Relaxed structures: Na2ScSbTe4

In Na2ScSbTe4, every Te atom was replaced by S or Se. Each began in the structure of Na2ScSbTe4, and the atoms and the lattice relaxed within its symmetry.

Na2ScSbTe4 (P2/m), relaxed in PBEsol (VASP):
{"group": "P2/m", "cell": {"a": 7.466, "b": 4.267, "c": 7.821, "beta": 108.19}, "sites": [["Na", "1a", 0, 0, 0], ["Na", "1e", 0.5, 0.5, 0], ["Sb", "1g", 0.5, 0, 0.5], ["Sc", "1f", 0, 0.5, 0.5], ["Te", "2m", 0.2319, 0, 0.7206], ["Te", "2n", 0.2466, 0.5, 0.2734]]}

Na2ScSbTe4 (P2/m), relaxed in rMS-RPBEl (VASP):
{"group": "P2/m", "cell": {"a": 7.581, "b": 4.336, "c": 8.02, "beta": 108.13}, "sites": [["Na", "1a", 0, 0, 0], ["Na", "1e", 0.5, 0.5, 0], ["Sb", "1g", 0.5, 0, 0.5], ["Sc", "1f", 0, 0.5, 0.5], ["Te", "2m", 0.2324, 0, 0.717], ["Te", "2n", 0.2498, 0.5, 0.2784]]}

Na2ScSbS4 (P2/m), relaxed in PBEsol (VASP):
{"group": "P2/m", "cell": {"a": 6.712, "b": 3.822, "c": 6.917, "beta": 108.4}, "sites": [["Na", "1a", 0, 0, 0], ["Na", "1e", 0.5, 0.5, 0], ["S", "2m", 0.2286, 0, 0.7175], ["S", "2n", 0.2441, 0.5, 0.2746], ["Sb", "1g", 0.5, 0, 0.5], ["Sc", "1f", 0, 0.5, 0.5]]}

Na2ScSbS4 (P2/m), relaxed in rMS-RPBEl (VASP):
{"group": "P2/m", "cell": {"a": 6.819, "b": 3.892, "c": 7.09, "beta": 108.35}, "sites": [["Na", "1a", 0, 0, 0], ["Na", "1e", 0.5, 0.5, 0], ["S", "2m", 0.2285, 0, 0.7152], ["S", "2n", 0.246, 0.5, 0.2778], ["Sb", "1g", 0.5, 0, 0.5], ["Sc", "1f", 0, 0.5, 0.5]]}

Na2ScSbSe4 (P2/m), relaxed in PBEsol (VASP):
{"group": "P2/m", "cell": {"a": 6.99, "b": 3.986, "c": 7.251, "beta": 108.33}, "sites": [["Na", "1a", 0, 0, 0], ["Na", "1e", 0.5, 0.5, 0], ["Sb", "1g", 0.5, 0, 0.5], ["Sc", "1f", 0, 0.5, 0.5], ["Se", "2m", 0.2296, 0, 0.7196], ["Se", "2n", 0.244, 0.5, 0.2728]]}

Na2ScSbSe4 (P2/m), relaxed in rMS-RPBEl (VASP):
{"group": "P2/m", "cell": {"a": 7.108, "b": 4.062, "c": 7.436, "beta": 108.22}, "sites": [["Na", "1a", 0, 0, 0], ["Na", "1e", 0.5, 0.5, 0], ["Sb", "1g", 0.5, 0, 0.5], ["Sc", "1f", 0, 0.5, 0.5], ["Se", "2m", 0.2295, 0, 0.7165], ["Se", "2n", 0.2466, 0.5, 0.2772]]}
